Computed properties of CaSrNb2O6 (Pmm2)

CaSrNb2O6 was built from BaSrTi2O6 (Pmm2; itself made from BaTiO3 by substitution) by replacing Ba by Ca, then replacing Ti by Nb.

Method
The DFT code relaxed the cell in PBE, with the DFT code's soft PAW datasets, plane waves to 420 eV, Gaussian smearing of 0.1 eV. A copy was also relaxed with the machine-learned potential MACE-MPA-0.

Computing times, on virtual CPUs of a shared Intel Xeon (Granite Rapids) server
Method | k-points | One run
PBE | 8×4×8 | 33 s on 1 CPU
r2SCAN | 8×4×8 | 70 s on 1 CPU
MACE-MPA-0 | n/a | under 1 s on 1 CPU
One run is the wall time to compute the 10-atom cell from scratch, at fixed geometry with those k-points, plus any analysis of its bands, orbitals and charges, which differs between methods.

A machine-learned potential finds that this structure, once disturbed, distorts and gains at least 31 meV per atom. The density of states is a broadened average over interpolated bands, and can be 20% or more from the value at the Fermi level itself.

Structure
The crystal is orthorhombic (Pmm2). Its primitive cell in fractional coordinates:
a, b, c = 4.06, 8.109, 4.045 Å; α, β, γ = 90°, 90°, 90°
O 0 0 0.0661
O 0.5 0.7482 0.0546
O 0 0.75 0.562
O 0 0.5 0.0406
O 0.5 0.2518 0.0546
O 0 0.25 0.562
Nb 0 0.7496 0.0649
Nb 0 0.2504 0.0649
Sr 0.5 0 0.5639
Ca 0.5 0.5 0.6866

Stability
At 0 K, MACE-MPA-0 finds it unstable, with imaginary vibration in a supercell of 40 atoms (down to 140i cm⁻¹).

Properties
Method | Formation energy (eV/atom) | Volume per atom (Å³) | Bulk modulus (GPa) | Density of states at E_F (states/eV per atom)
PBE | −2.779 | 13.32 | n/a | 0.27
MACE-MPA-0 | −2.870 | 13.47 | 159 | n/a

It has no band gap in PBE, and the states at the Fermi level are mainly Nb d.